Crystal record: Lu2Pd2Si (Immm)

Lu2Pd2Si was built from La2Pd2Si (Immm) by replacing La by Lu.

Our DFT code relaxed the cell in r2SCAN, with our DFT code's soft PAW datasets, plane waves to 500 eV, Gaussian smearing of 0.1 eV. A copy was also relaxed with PBEsol (our DFT code).

Computing times, on virtual CPUs of a shared AMD EPYC server
Method | k-points | One run
r2SCAN (our DFT code) | 10×10×10 | 1.7 min on 1 CPU
PBEsol (our DFT code) | 10×10×10 | 68 s on 1 CPU
r2SCAN+SOC (our DFT code) | 10×10×10 | 2.5 min on 2 CPUs
HSE06 (our DFT code) | 8×8×8 | 79 s on 6 CPUs
PBEsol+DMFT (w2dynamics) | 10×10×10 | not given
One run is the wall time to compute the 5-atom cell from scratch, at fixed geometry with those k-points, plus any analysis of its bands, orbitals and charges, which differs between methods. DMFT's k-points and times are for primitive cells, which can have fewer atoms, and one run covers its bands and all the iterations of its loop.

The plasma energy is the unscreened one, from the bands' slopes on the Fermi surface, which was sampled on a fine grid of its own, and not on the k-mesh. It is not the plasmon's energy, which is shifted by transitions between bands. Among metals that have been measured, Drude fits to optical data mostly come within 10% of such values for simple and noble metals. They are up to about 40% lower for transition metals and their compounds, and lower still for strongly correlated ones. The mean over directions is a root mean square. The product ρλ of resistivity and mean free path follows from the Fermi surface alone, which was sampled on a fine grid of its own, and not on the k-mesh. It assumes one mean free path λ for all electrons, and gives neither ρ nor λ by itself. The smaller it is, the less resistivity a thin film's or wire's surfaces add. As a guide to real films it is rough: among metals that have been measured, fits to resistivity against thickness match it for some, and are larger for most, at times tenfold. The mean over directions is a harmonic one.

The crystal is orthorhombic (Immm). Its primitive cell in extended XYZ format, in Å:
5
Lattice="-2.1073 2.7253 4.1514 2.1073 -2.7253 4.1514 2.1073 2.7253 -4.1514" pbc="T T T"
Si 2.107 0 0
Pd 0 1.392 0
Pd 0 4.058 0
Lu 0 0 2.512
Lu 0 0 5.791

At 0 K, PBEsol finds an imaginary vibration in a supercell of 320 atoms, which may only come from too few k-points, though PBEsol in the program VASP finds no imaginary vibration at the zone centre.

Property | Method and value
Formation energy (eV/atom) | r2SCAN gives −0.906, PBEsol gives −0.895
Volume per atom (Å³) | r2SCAN gives 19.07, PBEsol gives 18.72
Drude plasma energy (mean over directions), in eV | r2SCAN gives 4.49, PBEsol gives 4.59
Resistivity times mean free path, ρλ (mean over directions), in 10⁻¹⁶ Ω m² | r2SCAN gives 13.2, PBEsol gives 12.0

It has no band gap in r2SCAN. It has none in HSE06 either. Dynamical mean-field theory (PBEsol+DMFT in w2dynamics; U = 5.1 eV and J = 0.7 eV on Pd d; no 4f states) describes the paramagnet at 600 K. Such results depend on U and J. The paramagnet is a Fermi liquid. It has a mass enhancement of 1.0 and no large unscreened d moment.